Relaxed structures: LiYO2

In LiYO2, every Y atom was replaced by As, Sb or La. Each began in the structure of LiYO2, and the atoms and the lattice relaxed within its symmetry.

LiYO2 (P4/nmm), relaxed in PBEsol (VASP):
{"group": "P4/nmm", "origin": 2, "cell": {"a": 3.313, "c": 8.885}, "sites": [["Li", "2a", 0.25, 0.75, 0], ["O", "2c", 0.25, 0.25, 0.3822], ["O", "2c", 0.25, 0.25, 0.8894], ["Y", "2c", 0.25, 0.25, 0.663]]}

LiYO2 (P4/nmm), relaxed in r2SCAN (VASP):
{"group": "P4/nmm", "origin": 2, "cell": {"a": 3.328, "c": 8.911}, "sites": [["Li", "2a", 0.25, 0.75, 0], ["O", "2c", 0.25, 0.25, 0.3823], ["O", "2c", 0.25, 0.25, 0.8904], ["Y", "2c", 0.25, 0.25, 0.664]]}

LiYO2 (P4/nmm), relaxed in mBEEF (VASP):
{"group": "P4/nmm", "origin": 2, "cell": {"a": 3.331, "c": 8.883}, "sites": [["Li", "2a", 0.25, 0.75, 0], ["O", "2c", 0.25, 0.25, 0.3807], ["O", "2c", 0.25, 0.25, 0.8915], ["Y", "2c", 0.25, 0.25, 0.6655]]}

LiYO2 (P4/nmm), relaxed in HSE06 (VASP):
{"group": "P4/nmm", "origin": 2, "cell": {"a": 3.323, "c": 8.897}, "sites": [["Li", "2a", 0.25, 0.75, 0], ["O", "2c", 0.25, 0.25, 0.3826], ["O", "2c", 0.25, 0.25, 0.8892], ["Y", "2c", 0.25, 0.25, 0.6636]]}

LiAsO2 (P4/nmm), unstable to distortion according to a learned potential, relaxed in PBEsol (VASP):
{"group": "P4/nmm", "origin": 2, "cell": {"a": 3.168, "c": 8.777}, "sites": [["As", "2c", 0.25, 0.25, 0.6881], ["Li", "2a", 0.25, 0.75, 0], ["O", "2c", 0.25, 0.25, 0.3164], ["O", "2c", 0.25, 0.25, 0.8885]]}

LiAsO2 (P4/nmm), unstable to distortion according to a learned potential, relaxed in r2SCAN (VASP):
{"group": "P4/nmm", "origin": 2, "cell": {"a": 3.176, "c": 8.846}, "sites": [["As", "2c", 0.25, 0.25, 0.6935], ["Li", "2a", 0.25, 0.75, 0], ["O", "2c", 0.25, 0.25, 0.3048], ["O", "2c", 0.25, 0.25, 0.8899]]}

LiAsO2 (P4/nmm), unstable to distortion according to a learned potential, relaxed in mBEEF (VASP):
{"group": "P4/nmm", "origin": 2, "cell": {"a": 3.155, "c": 9.172}, "sites": [["As", "2c", 0.25, 0.25, 0.7054], ["Li", "2a", 0.25, 0.75, 0], ["O", "2c", 0.25, 0.25, 0.2973], ["O", "2c", 0.25, 0.25, 0.8952]]}

LiAsO2 (P4/nmm), unstable to distortion according to a learned potential, relaxed in HSE06 (VASP):
{"group": "P4/nmm", "origin": 2, "cell": {"a": 3.153, "c": 9.232}, "sites": [["As", "2c", 0.25, 0.25, 0.7058], ["Li", "2a", 0.25, 0.75, 0], ["O", "2c", 0.25, 0.25, 0.2922], ["O", "2c", 0.25, 0.25, 0.8935]]}

LiSbO2 (P4/nmm), unstable to distortion according to a learned potential, relaxed in PBEsol (VASP):
{"group": "P4/nmm", "origin": 2, "cell": {"a": 3.328, "c": 9.398}, "sites": [["Li", "2a", 0.25, 0.75, 0], ["O", "2c", 0.25, 0.25, 0.2975], ["O", "2c", 0.25, 0.25, 0.9008], ["Sb", "2c", 0.25, 0.25, 0.6953]]}

LiSbO2 (P4/nmm), unstable to distortion according to a learned potential, relaxed in r2SCAN (VASP):
{"group": "P4/nmm", "origin": 2, "cell": {"a": 3.322, "c": 9.556}, "sites": [["Li", "2a", 0.25, 0.75, 0], ["O", "2c", 0.25, 0.25, 0.2857], ["O", "2c", 0.25, 0.25, 0.9021], ["Sb", "2c", 0.25, 0.25, 0.7015]]}

LiSbO2 (P4/nmm), unstable to distortion according to a learned potential, relaxed in mBEEF (VASP):
{"group": "P4/nmm", "origin": 2, "cell": {"a": 3.323, "c": 9.905}, "sites": [["Li", "2a", 0.25, 0.75, 0], ["O", "2c", 0.25, 0.25, 0.2785], ["O", "2c", 0.25, 0.25, 0.9068], ["Sb", "2c", 0.25, 0.25, 0.7135]]}

LiLaO2 (P4/nmm), relaxed in PBEsol (VASP):
{"group": "P4/nmm", "origin": 2, "cell": {"a": 3.515, "c": 9.203}, "sites": [["La", "2c", 0.25, 0.25, 0.6683], ["Li", "2a", 0.25, 0.75, 0], ["O", "2c", 0.25, 0.25, 0.3827], ["O", "2c", 0.25, 0.25, 0.8993]]}

LiLaO2 (P4/nmm), relaxed in LDA (GPAW):
{"group": "P4/nmm", "origin": 2, "cell": {"a": 3.486, "c": 9.157}, "sites": [["La", "2c", 0.25, 0.25, 0.668], ["Li", "2a", 0.25, 0.75, 0], ["O", "2c", 0.25, 0.25, 0.384], ["O", "2c", 0.25, 0.25, 0.8996]]}

LiLaO2 (P4/nmm), relaxed in r2SCAN (VASP):
{"group": "P4/nmm", "origin": 2, "cell": {"a": 3.533, "c": 9.254}, "sites": [["La", "2c", 0.25, 0.25, 0.6697], ["Li", "2a", 0.25, 0.75, 0], ["O", "2c", 0.25, 0.25, 0.3814], ["O", "2c", 0.25, 0.25, 0.9004]]}

LiLaO2 (P4/nmm), relaxed in mBEEF (VASP):
{"group": "P4/nmm", "origin": 2, "cell": {"a": 3.521, "c": 9.205}, "sites": [["La", "2c", 0.25, 0.25, 0.6721], ["Li", "2a", 0.25, 0.75, 0], ["O", "2c", 0.25, 0.25, 0.3783], ["O", "2c", 0.25, 0.25, 0.9015]]}

LiLaO2 (P4/nmm), held on the lattice of LiYO2, relaxed in PBEsol (VASP):
{"group": "P4/nmm", "origin": 2, "cell": {"a": 3.312, "c": 8.885}, "sites": [["La", "2c", 0.25, 0.25, 0.6714], ["Li", "2a", 0.25, 0.75, 0], ["O", "2c", 0.25, 0.25, 0.3884], ["O", "2c", 0.25, 0.25, 0.9056]]}

LiLaO2 (P4/nmm), held on the lattice of LiYO2, relaxed in r2SCAN (VASP):
{"group": "P4/nmm", "origin": 2, "cell": {"a": 3.328, "c": 8.911}, "sites": [["La", "2c", 0.25, 0.25, 0.6722], ["Li", "2a", 0.25, 0.75, 0], ["O", "2c", 0.25, 0.25, 0.3872], ["O", "2c", 0.25, 0.25, 0.9064]]}

LiLaO2 (P4/nmm), held on the lattice of LiYO2, relaxed in mBEEF (VASP):
{"group": "P4/nmm", "origin": 2, "cell": {"a": 3.331, "c": 8.884}, "sites": [["La", "2c", 0.25, 0.25, 0.6734], ["Li", "2a", 0.25, 0.75, 0], ["O", "2c", 0.25, 0.25, 0.3846], ["O", "2c", 0.25, 0.25, 0.9067]]}

LiLaO2 (P4/nmm), held on the lattice of LiYO2, relaxed in HSE06 (VASP):
{"group": "P4/nmm", "origin": 2, "cell": {"a": 3.323, "c": 8.897}, "sites": [["La", "2c", 0.25, 0.25, 0.6722], ["Li", "2a", 0.25, 0.75, 0], ["O", "2c", 0.25, 0.25, 0.3862], ["O", "2c", 0.25, 0.25, 0.9058]]}
